Relaxed structures: C4H2N2S4

In C4H2N2S4 at 4.5 GPa, every S atom was replaced by Se or Te. Each began in the structure of C4H2N2S4, and the atoms and the lattice relaxed at 4.5 GPa within its symmetry.

C4H2N2Se4 (P21/c), at 4.5 GPa, relaxed in rVV10:
{"group": "P2_1/c", "cell": {"a": 4.12, "b": 11.533, "c": 6.96, "beta": 103.55}, "sites": [["C", "4e", 0.1188, 0.114, 0.031], ["C", "4e", 0.2849, 0.0224, 0.1486], ["H", "4e", 0.2818, 0.6551, 0.6985], ["N", "4e", 0.1594, 0.5874, 0.6135], ["Se", "4e", 0.2742, 0.2337, 0.552], ["Se", "4e", 0.3441, 0.5554, 0.1453]]}

C4H2N2Se4 (P21/c), at 4.5 GPa, relaxed in r2SCAN+rVV10:
{"group": "P2_1/c", "cell": {"a": 4.013, "b": 11.724, "c": 6.774, "beta": 102.09}, "sites": [["C", "4e", 0.1179, 0.1119, 0.0346], ["C", "4e", 0.2795, 0.0213, 0.1527], ["H", "4e", 0.2782, 0.6529, 0.6978], ["N", "4e", 0.1568, 0.5862, 0.6141], ["Se", "4e", 0.2699, 0.2404, 0.5584], ["Se", "4e", 0.3592, 0.5523, 0.1366]]}

C4H2N2Te4 (P21/c), at 4.5 GPa, relaxed in rVV10:
{"group": "P2_1/c", "cell": {"a": 4.635, "b": 12.37, "c": 6.92, "beta": 105.65}, "sites": [["C", "4e", 0.1146, 0.1042, 0.0211], ["C", "4e", 0.2736, 0.0213, 0.1378], ["H", "4e", 0.2719, 0.6435, 0.6989], ["N", "4e", 0.1539, 0.581, 0.6157], ["Te", "4e", 0.2888, 0.2366, 0.5355], ["Te", "4e", 0.315, 0.5577, 0.1478]]}

C4H2N2Te4 (P21/c), at 4.5 GPa, relaxed in r2SCAN+rVV10 (doubtful: it relaxed to a cell whose proportions differ from the given one's by over 8%):
{"group": "P2_1/c", "cell": {"a": 4.476, "b": 12.779, "c": 6.583, "beta": 102.06}, "sites": [["C", "4e", 0.1072, 0.1018, 0.0254], ["C", "4e", 0.2656, 0.0222, 0.1395], ["H", "4e", 0.2827, 0.6385, 0.6906], ["N", "4e", 0.1544, 0.5783, 0.6177], ["Te", "4e", 0.268, 0.2437, 0.5445], ["Te", "4e", 0.3409, 0.5561, 0.1384]]}
